RbTl2CO3F (P21/m)

This crystal was derived from Tl3CO3F (P21/m) by replacing 33.3% of the Tl by Rb in an ordered pattern.

Method
We optimised the atoms and lattice with plane-wave HSE06, keeping the symmetry. For comparison we relaxed it with r2SCAN and the machine-learned potential SevenNet-0.

Computing times, on virtual CPUs of a shared Intel Xeon server
Method | k-points | One run
HSE06 | 2×3×2 | 1.9 min on 1 CPU
r2SCAN | 4×5×4 | 2.2 min on 1 CPU
r2SCAN (second run) | 4×5×4 | 90 s on 1 CPU
SevenNet-0 | n/a | under 1 s on 1 CPU
One run is the wall time to compute the 16-atom cell from scratch, at fixed geometry with those k-points, plus any analysis of its bands, orbitals and charges, which differs between methods. Semilocal runs correct the energies, forces and stresses of HSE06 for a coarse k-mesh, and a single run's time leaves them out.

Spin-orbit coupling is left out of the properties listed below, though the crystal holds Tl. The formation energy's elemental references include diamond-cubic C. The HSE06 k-mesh is coarse, which can put its gap about 0.05 eV off.

Structure
data_RbTl2CO3F
_symmetry_space_group_name_H-M 'P21/m'
_symmetry_Int_Tables_number 11
_cell_length_a 7.538
_cell_length_b 6.247
_cell_length_c 7.66
_cell_angle_alpha 90
_cell_angle_beta 118.23
_cell_angle_gamma 90
loop_
_atom_site_label
_atom_site_fract_x
_atom_site_fract_y
_atom_site_fract_z
C1 0.2903 0.25 0.6467
O1 0.1299 0.25 0.6672
O2 0.5365 0.75 0.2008
O3 0.2753 0.25 0.4716
F1 0 0 0
Rb1 0.2585 0.75 0.3494
Tl1 0.3224 0.25 0.0569
Tl2 0.9086 0.25 0.2273

Rb has 2 F at 2.91 and 5 O at 2.82 to 3.25 Å.

Properties
Property | Method and value
Band gap (eV) | HSE06 gives 4.08, r2SCAN gives 3.39
Formation energy (eV/atom) | HSE06 gives −1.541, r2SCAN gives −1.654, SevenNet-0 gives −1.563
Volume per atom (Å³) | HSE06 gives 19.86, r2SCAN gives 18.60, SevenNet-0 gives 20.09
Harmonic-mean electron mass (m_e) | r2SCAN gives 0.882

In HSE06 the gap is indirect.

Stability
At 0 K, HSE06 finds it unstable, with imaginary vibration at the zone centre (down to 38i cm⁻¹).